Relaxed structures: SrTi2HfO6

Hydrostatic pressure was applied to SrTi2HfO6. The atoms and the lattice relaxed at each pressure.

SrTi2HfO6 (P4/mmm), unstable to distortion according to a learned potential, relaxed in r2SCAN (VASP):
{"group": "P4/mmm", "cell": {"a": 3.879, "c": 7.65}, "sites": [["Hf", "1c", 0.5, 0.5, 0], ["O", "1a", 0, 0, 0], ["O", "1b", 0, 0, 0.5], ["O", "4i", 0, 0.5, 0.217], ["Sr", "1d", 0.5, 0.5, 0.5], ["Ti", "2g", 0, 0, 0.2419]]}

SrTi2HfO6 (P4/mmm), unstable to distortion according to a learned potential, relaxed in LDA (SIESTA):
{"group": "P4/mmm", "cell": {"a": 3.823, "c": 7.569}, "sites": [["Hf", "1c", 0.5, 0.5, 0], ["O", "1a", 0, 0, 0], ["O", "1b", 0, 0, 0.5], ["O", "4i", 0, 0.5, 0.2182], ["Sr", "1d", 0.5, 0.5, 0.5], ["Ti", "2g", 0, 0, 0.2435]]}

SrTi2HfO6 (P4/mmm), at 2 GPa, relaxed in r2SCAN (VASP):
{"group": "P4/mmm", "cell": {"a": 3.866, "c": 7.627}, "sites": [["Hf", "1c", 0.5, 0.5, 0], ["O", "1a", 0, 0, 0], ["O", "1b", 0, 0, 0.5], ["O", "4i", 0, 0.5, 0.2173], ["Sr", "1d", 0.5, 0.5, 0.5], ["Ti", "2g", 0, 0, 0.2423]]}

SrTi2HfO6 (P4/mmm), at 2 GPa, relaxed in PBEsol (Quantum ESPRESSO):
{"group": "P4/mmm", "cell": {"a": 3.841, "c": 7.6}, "sites": [["Hf", "1c", 0.5, 0.5, 0], ["O", "1a", 0, 0, 0], ["O", "1b", 0, 0, 0.5], ["O", "4i", 0, 0.5, 0.2179], ["Sr", "1d", 0.5, 0.5, 0.5], ["Ti", "2g", 0, 0, 0.2431]]}

SrTi2HfO6 (P4/mmm), at 2 GPa, relaxed in LDA (SIESTA):
{"group": "P4/mmm", "cell": {"a": 3.811, "c": 7.548}, "sites": [["Hf", "1c", 0.5, 0.5, 0], ["O", "1a", 0, 0, 0], ["O", "1b", 0, 0, 0.5], ["O", "4i", 0, 0.5, 0.2186], ["Sr", "1d", 0.5, 0.5, 0.5], ["Ti", "2g", 0, 0, 0.2439]]}

SrTi2HfO6 (P4/mmm), at 4 GPa, relaxed in r2SCAN (VASP):
{"group": "P4/mmm", "cell": {"a": 3.853, "c": 7.605}, "sites": [["Hf", "1c", 0.5, 0.5, 0], ["O", "1a", 0, 0, 0], ["O", "1b", 0, 0, 0.5], ["O", "4i", 0, 0.5, 0.2177], ["Sr", "1d", 0.5, 0.5, 0.5], ["Ti", "2g", 0, 0, 0.2427]]}

SrTi2HfO6 (P4/mmm), at 4 GPa, relaxed in PBEsol (Quantum ESPRESSO):
{"group": "P4/mmm", "cell": {"a": 3.828, "c": 7.578}, "sites": [["Hf", "1c", 0.5, 0.5, 0], ["O", "1a", 0, 0, 0], ["O", "1b", 0, 0, 0.5], ["O", "4i", 0, 0.5, 0.2183], ["Sr", "1d", 0.5, 0.5, 0.5], ["Ti", "2g", 0, 0, 0.2435]]}

SrTi2HfO6 (P4/mmm), at 4 GPa, relaxed in LDA (SIESTA):
{"group": "P4/mmm", "cell": {"a": 3.799, "c": 7.528}, "sites": [["Hf", "1c", 0.5, 0.5, 0], ["O", "1a", 0, 0, 0], ["O", "1b", 0, 0, 0.5], ["O", "4i", 0, 0.5, 0.2189], ["Sr", "1d", 0.5, 0.5, 0.5], ["Ti", "2g", 0, 0, 0.2443]]}

SrTi2HfO6 (P4/mmm), at 6 GPa, relaxed in r2SCAN (VASP):
{"group": "P4/mmm", "cell": {"a": 3.841, "c": 7.584}, "sites": [["Hf", "1c", 0.5, 0.5, 0], ["O", "1a", 0, 0, 0], ["O", "1b", 0, 0, 0.5], ["O", "4i", 0, 0.5, 0.218], ["Sr", "1d", 0.5, 0.5, 0.5], ["Ti", "2g", 0, 0, 0.2431]]}

SrTi2HfO6 (P4/mmm), at 6 GPa, relaxed in PBEsol (Quantum ESPRESSO):
{"group": "P4/mmm", "cell": {"a": 3.816, "c": 7.558}, "sites": [["Hf", "1c", 0.5, 0.5, 0], ["O", "1a", 0, 0, 0], ["O", "1b", 0, 0, 0.5], ["O", "4i", 0, 0.5, 0.2185], ["Sr", "1d", 0.5, 0.5, 0.5], ["Ti", "2g", 0, 0, 0.2439]]}

SrTi2HfO6 (P4/mmm), at 6 GPa, relaxed in LDA (SIESTA):
{"group": "P4/mmm", "cell": {"a": 3.788, "c": 7.51}, "sites": [["Hf", "1c", 0.5, 0.5, 0], ["O", "1a", 0, 0, 0], ["O", "1b", 0, 0, 0.5], ["O", "4i", 0, 0.5, 0.2191], ["Sr", "1d", 0.5, 0.5, 0.5], ["Ti", "2g", 0, 0, 0.2446]]}
